Computed properties of Cs2AuTlI6 (P4/mmm)

This crystal was built from Cs2AuInI6 (P4/mmm; itself made from CsPbI3 by substitution) by replacing In by Al, then replacing Al by Tl.

Method
We optimised the atoms and lattice with plane-wave r2SCAN in VASP, keeping the symmetry. For comparison we relaxed it with PBE (VASP) and the machine-learned potential PET-OMat-S.

Computing times, on virtual CPUs of a shared server
Method | k-points | One run
r2SCAN (VASP) | 5×5×3 | not given
r2SCAN (GPAW) | 5×5×3 | 7.8 min on 8 CPUs
PBE (VASP) | 5×5×3 | not given
PET-OMat-S | n/a | under 1 s on 1 CPU
One run is the wall time to compute the 10-atom cell from scratch, at fixed geometry with those k-points, plus any analysis of its bands, orbitals and charges, which differs between methods.

A machine-learned potential finds that this structure, once disturbed, distorts and gains at least 41 meV per atom. The density of states is a broadened average over interpolated bands, and can be 20% or more from the value at the Fermi level itself. The formation energy's elemental references include the I2 molecule.

Structure
data_Cs2AuTlI6
_symmetry_space_group_name_H-M 'P4/mmm'
_symmetry_Int_Tables_number 123
_cell_length_a 6.081
_cell_length_b 6.081
_cell_length_c 11.843
_cell_angle_alpha 90
_cell_angle_beta 90
_cell_angle_gamma 90
loop_
_atom_site_label
_atom_site_fract_x
_atom_site_fract_y
_atom_site_fract_z
Tl1 0 0 0
I1 0 0.5 0
I2 0 0 0.27
I3 0 0.5 0.5
Cs1 0.5 0.5 0.2626
Au1 0 0 0.5

Properties
Property | r2SCAN | PBE | PET-OMat-S
Formation energy (eV/atom) | −1.026 | −0.875 | −0.887
Volume per atom (Å³) | 43.79 | 45.52 | 45.71
Bulk modulus (GPa) | n/a | n/a | 12
Density of states at E_F (states/eV per atom) | 0.30 | 0.34 | n/a

It has no band gap in r2SCAN, and the states at the Fermi level are mainly I p and Au d.

Stability
At 0 K, PET-OMat-S finds it unstable, with imaginary vibration in a supercell of 40 atoms (down to 87i cm⁻¹).